Relaxed structures: Ti3In

The outermost plane of In on both faces of a (001) film of Ti3In was replaced by Al, Ga or Tl. The film has 16 atoms in its cell. They relaxed, at the in-plane lattice that an earlier step gave it.

A (001) film of Ti3In, about 10 Å thick ({10-10} on the underlying hexagonal axes), relaxed in PBEsol:
16
Lattice="4.7387 0 0 0 5.6555 0 0 0 21.8562" pbc="T T F"
In 2.369 0 6.501
Ti 2.369 2.828 6.602
Ti 0 1.442 7.604
Ti 0 4.213 7.604
Ti 2.369 1.443 9.045
Ti 2.369 4.212 9.045
Ti 0 0 10.05
In 0 2.828 10.168
In 2.369 0 11.689
Ti 2.369 2.828 11.806
Ti 0 1.385 12.811
Ti 0 4.271 12.811
Ti 2.369 1.386 14.253
Ti 2.369 4.27 14.253
Ti 0 0 15.254
In 0 2.828 15.356

A (001) film of Ti3In, about 10 Å thick ({10-10} on the underlying hexagonal axes), with Al for the outermost In, relaxed in PBEsol:
16
Lattice="4.7387 0 0 0 5.6555 0 0 0 21.8547" pbc="T T F"
Ti 2.369 2.828 6.623
Al 2.369 0 6.702
Ti 0 1.421 7.597
Ti 0 4.235 7.597
Ti 2.369 1.444 9.04
Ti 2.369 4.212 9.04
Ti 0 0 10.065
In 0 2.828 10.159
In 2.369 0 11.696
Ti 2.369 2.828 11.79
Ti 0 1.384 12.814
Ti 0 4.271 12.814
Ti 2.369 1.407 14.258
Ti 2.369 4.248 14.258
Ti 0 0 15.232
Al 0 2.828 15.152

A (001) film of Ti3In, about 10 Å thick ({10-10} on the underlying hexagonal axes), with Ga for the outermost In, relaxed in PBEsol:
16
Lattice="4.7387 0 0 0 5.6555 0 0 0 21.8547" pbc="T T F"
Ti 2.369 2.828 6.625
Ga 2.369 0 6.743
Ti 0 1.414 7.588
Ti 0 4.242 7.588
Ti 2.369 1.442 9.053
Ti 2.369 4.213 9.053
Ti 0 0 10.072
In 0 2.828 10.151
In 2.369 0 11.704
Ti 2.369 2.828 11.783
Ti 0 1.386 12.801
Ti 0 4.27 12.801
Ti 2.369 1.414 14.267
Ti 2.369 4.241 14.267
Ga 0 2.828 15.111
Ti 0 0 15.229

A (001) film of Ti3In, about 10 Å thick ({10-10} on the underlying hexagonal axes), with Tl for the outermost In, relaxed in PBEsol:
16
Lattice="4.7387 0 0 0 5.6555 0 0 0 21.8547" pbc="T T F"
Tl 2.369 0 6.466
Ti 2.369 2.828 6.588
Ti 0 1.45 7.601
Ti 0 4.206 7.601
Ti 2.369 1.446 9.055
Ti 2.369 4.21 9.055
Ti 0 0 10.044
In 0 2.828 10.167
In 2.369 0 11.687
Ti 2.369 2.828 11.81
Ti 0 1.382 12.8
Ti 0 4.273 12.8
Ti 2.369 1.378 14.254
Ti 2.369 4.278 14.254
Ti 0 0 15.267
Tl 0 2.828 15.389
